ScGaO3 (I4/mcm)

This crystal was derived from ScAlO3 (I4/mcm; itself made from LaAlO3 by substitution) by replacing Al by Ga.

How was it computed?
PBEsol: plane-wave DFT (VASP), gave the structure
SevenNet-l3i5: machine-learned potential, relaxed for itself

Computing times, on virtual CPUs of a shared server
Method | k-points | One run
PBEsol (VASP) | 7×7×7 | 5.2 min on 1 CPU
SevenNet-l3i5 | n/a | 1.3 s on 1 CPU
One run is the wall time to compute the 10-atom cell from scratch, at fixed geometry with those k-points, plus any analysis of its bands, orbitals and charges, which differs between methods.

A machine-learned potential finds that this structure, once disturbed, distorts and gains at least 271 meV per atom.

What does the calculation predict?
Property | Method and value
Band gap (eV) | PBEsol gives 2.52
Formation energy (eV/atom) | PBEsol gives −2.487, SevenNet-l3i5 gives −2.365
Volume per atom (Å³) | PBEsol gives 10.25, SevenNet-l3i5 gives 10.56
Harmonic-mean electron mass (m_e) | PBEsol gives 1.534

In PBEsol the gap is direct; the valence edge is mainly O p and Ga d; the conduction edge is mainly Sc d.

What is known of its stability?
At 0 K, SevenNet-l3i5 finds it unstable, with imaginary vibration at the zone centre (down to 313i cm⁻¹).

Where are the atoms?
The crystal is tetragonal (I4/mcm). Its primitive cell in extended XYZ format, in Å:
10
Lattice="-2.6464 2.6464 3.6604 2.6464 -2.6464 3.6604 2.6464 2.6464 -3.6604" pbc="T T T"
O -0.864 1.783 3.66
O 3.51 0.864 0
O 0.864 1.783 0
O 1.783 0.864 3.66
O 0 0 5.491
O 0 0 1.83
Ga 0 0 0
Ga 0 0 3.66
Sc 0 2.646 1.83
Sc 2.646 0 1.83

Sc has 4 O at 2.20 Å; Ga has 6 O at 1.83 to 1.98 Å.